Monoclinic Pb2ZnO3 from first principles

This crystal was built from Sn2ZnO3 (C2/m; itself made from SnO by substitution) by replacing Sn by Pb.

Structure relaxed by r2SCAN in the program VASP. Also run on that structure: the hybrid HSE06@PBE (GPAW). Relaxed separately: PBEsol (VASP) and LAK (VASP).

Computing times, on virtual CPUs of a shared Intel Xeon server
Method | k-points | One run
r2SCAN (VASP) | 5×5×3 | not given
r2SCAN (GPAW) | 5×5×3 | 20 min on 8 CPUs
PBEsol (VASP) | 5×5×3 | not given
LAK (VASP) | 5×5×3 | not given
HSE06@PBE (GPAW) | 3×3×2 | 5.4 min on 4 CPUs
One run is the wall time to compute the 12-atom cell from scratch, at fixed geometry with those k-points, plus any analysis of its bands, orbitals and charges, which differs between methods.

A machine-learned potential finds that this structure, once disturbed, distorts and gains at least 7 meV per atom. Spin-orbit coupling is left out of the properties listed below, though the crystal holds Pb.

The crystal is monoclinic, C2/m (No. 12), with a = 10.731 Å, b = 5.662 Å, c = 8.157 Å, β = 108.5°. Its sites are O 4g (0, 0.254, 0), 8j (0.1366, 0.251, 0.352); Zn 4i (0.5935, 0, 0.171); Pb 4i (0.0359, 0, 0.794), 4i (0.3166, 0, 0.407). Zn has 4 O at 1.98 to 2.00 Å; Pb has 4 O at 2.33 to 2.34 Å.

At 0 K, PBEsol finds it unstable against strain.

Property | r2SCAN | HSE06@PBE | PBEsol | LAK
Band gap (eV) | 2.14 | 3.06 | 1.79 | 2.01
Formation energy (eV/atom) | −1.270 | n/a | −1.139 | −1.392
Volume per atom (Å³) | 19.58 | n/a | 18.93 | 20.71
Mean static permittivity | n/a | n/a | 13.9 | n/a
Harmonic-mean electron mass (m_e) | 0.699 | n/a | 0.719 | 0.712
Mean electronic permittivity | n/a | n/a | 5.78 | n/a

In r2SCAN the gap is indirect; the valence edge is mainly O p and Zn d; the conduction edge is mainly Pb p and O p. The machine-learned potential MACE-MPA-0 has no result, as it relaxes the parent to another structure.